Relaxed structures: SnGe3Si12

One point defect at a time was put into SnGe3Si12: Si vacancy (site 3 of 12); Sn-on-Ge antisite (site 3 of 3); Si interstitial. The perfect cell has 48 atoms. Its lattice was held, and the atoms relaxed.

SnGe3Si12 (Cm), relaxed in r2SCAN:
{"group": "Cm", "cell": {"a": 6.797, "b": 3.924, "c": 25.781, "beta": 95.04}, "sites": [["Ge", "2a", 0.0308, 0, 0.0924], ["Ge", "2a", 0.3102, 0.5, 0.4306], ["Ge", "2a", 0.439, 0.5, 0.8172], ["Si", "2a", 0.0343, 0.5, 0.6031], ["Si", "2a", 0.062, 0, 0.1861], ["Si", "2a", 0.0647, 0.5, 0.6942], ["Si", "2a", 0.154, 0, 0.4618], ["Si", "2a", 0.1565, 0.5, 0.9695], ["Si", "2a", 0.187, 0.5, 0.0611], ["Si", "2a", 0.279, 0.5, 0.3368], ["Si", "2a", 0.2828, 0, 0.8484], ["Si", "2a", 0.3133, 0, 0.94], ["Si", "2a", 0.4052, 0, 0.2155], ["Si", "2a", 0.4078, 0.5, 0.7235], ["Si", "2a", 0.4358, 0, 0.3074], ["Sn", "2a", 0.1874, 0, 0.5625]]}

SnGe3Si12 (Cm), relaxed in PBEsol:
{"group": "Cm", "cell": {"a": 6.778, "b": 3.913, "c": 25.751, "beta": 95.03}, "sites": [["Ge", "2a", 0.0306, 0, 0.0925], ["Ge", "2a", 0.3103, 0.5, 0.4302], ["Ge", "2a", 0.439, 0.5, 0.8174], ["Si", "2a", 0.0346, 0.5, 0.6034], ["Si", "2a", 0.062, 0, 0.1861], ["Si", "2a", 0.0648, 0.5, 0.6945], ["Si", "2a", 0.1541, 0, 0.4615], ["Si", "2a", 0.1564, 0.5, 0.9696], ["Si", "2a", 0.1868, 0.5, 0.0612], ["Si", "2a", 0.279, 0.5, 0.3364], ["Si", "2a", 0.2828, 0, 0.8487], ["Si", "2a", 0.3132, 0, 0.9403], ["Si", "2a", 0.4051, 0, 0.2154], ["Si", "2a", 0.4079, 0.5, 0.7237], ["Si", "2a", 0.4358, 0, 0.3072], ["Sn", "2a", 0.1875, 0, 0.562]]}

A neutral Si vacancy (site 3 of 12) in SnGe3Si12 (Cm), 48-atom cell, spin-polarized, relaxed in r2SCAN:
47
Lattice="-5.8867 -3.3987 0 0 -6.7973 0 1.9622 1.1329 25.6809" pbc="T T T"
Si -1.776 -5.767 1.604
Si -4.099 -2.366 1.594
Si 0.004 -2.054 1.604
Ge -3.921 -6.797 2.289
Ge -1.96 -3.396 2.289
Ge -0.015 -0.009 4.569
Si -3.931 -6.802 4.693
Si -1.97 -3.402 4.693
Si -3.919 -4.543 5.416
Si -0.008 -4.521 5.416
Si -1.983 -1.145 5.423
Si -3.939 -4.53 7.787
Si -0.006 -4.545 7.787
Si -1.961 -1.132 7.793
Si -1.971 -5.665 8.546
Si -3.928 -2.268 8.547
Si -0.005 -2.273 8.546
Ge -1.967 -5.666 10.965
Ge -3.928 -2.268 10.967
Ge -0.004 -2.27 10.965
Si -3.928 -6.799 11.775
Si -1.966 -3.401 11.775
Si -0.005 -0.003 11.773
Sn -3.924 -6.796 14.373
Sn -1.961 -3.399 14.373
Sn -0.001 -0.001 14.371
Si -3.925 -4.53 15.449
Si 0.002 -4.533 15.449
Si -1.964 -1.134 15.449
Si -3.922 -4.528 17.798
Si 0.004 -4.531 17.798
Si -1.96 -1.132 17.798
Si -1.959 -5.663 18.554
Si -3.921 -2.264 18.566
Si 0.003 -2.264 18.554
Ge -1.958 -5.661 20.967
Ge -3.919 -2.262 20.987
Ge 0.005 -2.263 20.967
Si -3.92 -6.785 21.785
Si -1.949 -3.401 21.785
Si -0.002 -0.001 21.783
Si -3.918 -6.786 24.147
Si -1.949 -3.399 24.147
Si 0.002 0.001 24.145
Si -3.918 -4.502 24.922
Si 0.029 -4.54 24.922
Si -1.976 -1.141 24.916

A neutral Si vacancy (site 3 of 12) in SnGe3Si12 (Cm), 48-atom cell, spin-polarized, relaxed in PBEsol:
47
Lattice="-5.8695 -3.3888 0 0 -6.7775 0 1.9565 1.1296 25.6517" pbc="T T T"
Si -1.704 -5.786 1.678
Si -4.144 -2.392 1.661
Si 0.006 -1.971 1.678
Ge -3.908 -6.774 2.287
Ge -1.951 -3.386 2.287
Ge -0.017 -0.01 4.289
Si -3.922 -6.783 4.687
Si -1.966 -3.393 4.687
Si -3.944 -4.512 5.349
Si -0.01 -4.548 5.349
Si -1.948 -1.124 5.356
Si -3.938 -4.511 7.72
Si -0.006 -4.544 7.72
Si -1.946 -1.123 7.725
Si -1.971 -5.647 8.483
Si -3.913 -2.259 8.486
Si -0.006 -2.273 8.483
Ge -1.965 -5.648 10.907
Ge -3.916 -2.261 10.911
Ge -0.005 -2.266 10.907
Si -3.918 -6.78 11.733
Si -1.961 -3.392 11.733
Si -0.007 -0.004 11.724
Sn -3.913 -6.776 14.332
Sn -1.955 -3.39 14.332
Sn -0.002 -0.001 14.325
Si -3.915 -4.515 15.449
Si 0.002 -4.522 15.449
Si -1.957 -1.13 15.449
Si -3.911 -4.514 17.802
Si 0.005 -4.519 17.802
Si -1.956 -1.129 17.801
Si -1.954 -5.646 18.565
Si -3.91 -2.258 18.582
Si 0.003 -2.258 18.565
Ge -1.952 -5.645 20.981
Ge -3.907 -2.256 21.009
Ge 0.004 -2.257 20.981
Si -3.909 -6.762 21.814
Si -1.941 -3.393 21.814
Si -0.004 -0.002 21.812
Si -3.905 -6.761 24.178
Si -1.938 -3.39 24.178
Si 0.002 0.001 24.175
Si -1.975 -1.14 24.948
Si -3.904 -4.479 24.958
Si 0.038 -4.531 24.958

A neutral Sn-on-Ge antisite (site 3 of 3) in SnGe3Si12 (Cm), 48-atom cell, relaxed in r2SCAN:
48
Lattice="-5.8867 -3.3987 0 0 -6.7973 0 1.9622 1.1329 25.6809" pbc="T T T"
Si -1.962 -5.656 1.601
Si -3.917 -2.27 1.601
Si -0.007 -2.27 1.6
Ge -3.925 -6.797 2.389
Ge -1.962 -3.399 2.409
Ge 0 0 2.389
Si -3.925 -6.797 4.789
Si -1.962 -3.399 4.802
Si 0 0 4.789
Si -1.963 -7.928 5.541
Si -3.925 -4.532 5.541
Si 0.001 -4.533 5.541
Si -1.963 -7.928 7.895
Si -3.925 -4.532 7.895
Si 0.001 -4.533 7.895
Si -1.962 -5.664 8.645
Si -3.924 -2.266 8.645
Si -0.001 -2.266 8.638
Ge -1.962 -5.664 11.046
Ge -3.924 -2.266 11.046
Ge -0.001 -2.266 11.035
Si -3.928 -6.795 11.836
Si -1.959 -3.397 11.837
Si 0 -0.004 11.836
Sn -3.934 -6.792 14.414
Sn -1.952 -3.393 14.415
Sn 0 -0.011 14.414
Si -3.91 -4.523 15.45
Si -1.976 -7.922 15.45
Si 0 -4.548 15.45
Si -1.976 -7.922 17.783
Si -3.911 -4.524 17.782
Si 0 -4.547 17.783
Si 0 -2.266 18.434
Si -1.962 -5.664 18.568
Si -3.924 -2.266 18.568
Ge -1.962 -5.664 20.985
Ge -3.924 -2.266 20.985
Sn 0 -2.266 20.984
Si -3.819 -6.858 21.844
Si 0 -6.676 21.844
Si -2.067 -3.459 21.844
Si -3.907 -6.807 24.185
Si 0 -6.777 24.185
Si -1.979 -3.409 24.185
Si -3.933 -4.536 24.936
Si 0 -4.522 24.936
Si -1.954 -1.138 24.936

A neutral Sn-on-Ge antisite (site 3 of 3) in SnGe3Si12 (Cm), 48-atom cell, relaxed in PBEsol:
48
Lattice="-5.8695 -3.3888 0 0 -6.7775 0 1.9565 1.1296 25.6517" pbc="T T T"
Si -1.955 -5.638 1.6
Si -3.904 -2.263 1.6
Si -0.007 -2.263 1.599
Ge -3.912 -6.777 2.387
Ge -1.955 -3.388 2.411
Ge 0.001 0 2.387
Si -3.913 -6.777 4.785
Si -1.955 -3.388 4.802
Si 0 0 4.785
Si -1.958 -7.904 5.533
Si -3.914 -4.519 5.533
Si 0.002 -4.521 5.533
Si -1.958 -7.905 7.882
Si -3.914 -4.519 7.882
Si 0.001 -4.521 7.882
Si -1.958 -5.648 8.627
Si -3.913 -2.26 8.627
Si -0.002 -2.26 8.617
Ge -1.958 -5.648 11.026
Ge -3.914 -2.26 11.026
Ge -0.002 -2.261 11.012
Si -3.919 -6.776 11.816
Si -1.954 -3.387 11.818
Si -0.002 -0.006 11.816
Sn -3.925 -6.771 14.385
Sn -1.945 -3.382 14.387
Sn -0.001 -0.014 14.385
Si -1.974 -7.898 15.44
Si -3.899 -4.51 15.44
Si -0.001 -4.538 15.44
Si -1.971 -7.898 17.769
Si -3.898 -4.51 17.769
Si 0.001 -4.536 17.769
Si 0 -2.259 18.416
Si -1.956 -5.648 18.552
Si -3.913 -2.259 18.552
Ge -1.956 -5.647 20.963
Ge -3.912 -2.259 20.963
Sn 0.001 -2.259 20.964
Si -3.807 -6.838 21.827
Si 0.001 -6.655 21.827
Si -2.061 -3.449 21.826
Si -3.895 -6.787 24.164
Si 0.001 -6.758 24.164
Si -1.972 -3.398 24.164
Si -3.921 -4.523 24.909
Si 0.001 -4.507 24.91
Si -1.947 -1.134 24.91

A neutral Si interstitial in SnGe3Si12 (Cm), 48-atom cell, relaxed in r2SCAN:
49
Lattice="-5.8867 -3.3987 0 0 -6.7973 0 1.9622 1.1329 25.6809" pbc="T T T"
Si -1.935 -5.645 1.601
Si 0.031 -2.252 1.601
Si -3.891 -2.247 1.606
Ge -3.892 -6.777 2.389
Ge -1.928 -3.381 2.389
Ge 0.032 0.019 2.362
Si 0.045 0.026 4.736
Si -3.881 -6.768 4.775
Si -1.915 -3.375 4.775
Si -3.889 -4.494 5.494
Si 0.05 -4.52 5.494
Si -1.905 -1.1 5.481
Si -3.864 -4.46 7.836
Si 0.092 -4.515 7.836
Si -1.872 -1.081 7.816
Si -1.903 -5.613 8.534
Si 0.074 -2.24 8.534
Si -3.8 -2.194 8.602
Si 0.067 0.039 10.495
Ge -2.065 -5.514 10.934
Ge 0.079 -2.43 10.934
Ge -3.816 -2.203 11.032
Si -3.855 -6.797 11.958
Si -1.927 -3.338 11.958
Sn -1.062 -0.613 12.811
Sn -3.946 -6.817 14.586
Sn -1.99 -3.407 14.586
Si 0.004 0.002 15.055
Si -0.025 -4.609 15.653
Si -4.004 -4.515 15.653
Si -1.905 -1.1 15.732
Si -3.933 -4.554 17.988
Si -0.023 -4.527 17.988
Si -2.007 -1.159 18.047
Si -1.975 -5.675 18.732
Si -3.965 -2.289 18.734
Si -0.016 -2.272 18.732
Ge -1.961 -5.663 21.116
Ge -3.935 -2.272 21.115
Ge 0.002 -2.266 21.116
Si -3.922 -6.8 21.889
Si -1.963 -3.395 21.889
Si -0.003 -0.002 21.9
Si -3.91 -6.792 24.22
Si -1.95 -3.389 24.22
Si 0.013 0.007 24.228
Si -3.908 -4.526 24.953
Si 0.013 -4.521 24.953
Si -1.945 -1.123 24.958

A neutral Si interstitial in SnGe3Si12 (Cm), 48-atom cell, relaxed in PBEsol:
49
Lattice="-5.8695 -3.3888 0 0 -6.7775 0 1.9565 1.1296 25.6517" pbc="T T T"
Si -1.923 -5.625 1.604
Si -3.872 -2.235 1.611
Si 0.036 -2.242 1.604
Ge -3.876 -6.753 2.397
Ge -1.916 -3.369 2.397
Ge 0.038 0.022 2.368
Si 0.042 0.024 4.743
Si -3.874 -6.748 4.784
Si -1.912 -3.37 4.784
Si -3.882 -4.481 5.506
Si 0.048 -4.51 5.506
Si -1.906 -1.1 5.48
Si 0.107 -4.503 7.848
Si -3.846 -4.433 7.848
Si -1.861 -1.075 7.81
Si -1.887 -5.598 8.535
Si 0.078 -2.224 8.535
Si -3.777 -2.181 8.626
Si -0.001 0 10.327
Ge -2.125 -5.533 10.941
Ge 0.015 -2.462 10.941
Ge -3.888 -2.245 11.053
Si -3.909 -6.811 11.954
Si -1.983 -3.368 11.954
Sn -1.086 -0.627 12.755
Sn -3.912 -6.786 14.565
Sn -1.963 -3.383 14.565
Si 0.036 0.021 14.983
Si -0.004 -4.584 15.631
Si -3.972 -4.489 15.631
Si -1.864 -1.076 15.697
Si -3.909 -4.534 17.962
Si -0.012 -4.507 17.962
Si -1.984 -1.146 18.014
Si -1.957 -5.652 18.705
Si -3.94 -2.275 18.701
Si -0.003 -2.258 18.705
Ge -1.942 -5.639 21.089
Ge -3.91 -2.257 21.084
Ge 0.015 -2.251 21.089
Si -3.898 -6.773 21.866
Si -1.945 -3.377 21.866
Si 0.011 0.006 21.876
Si -3.889 -6.768 24.196
Si -1.936 -3.373 24.196
Si 0.023 0.013 24.203
Si -3.889 -4.508 24.927
Si 0.021 -4.503 24.927
Si -1.93 -1.115 24.933
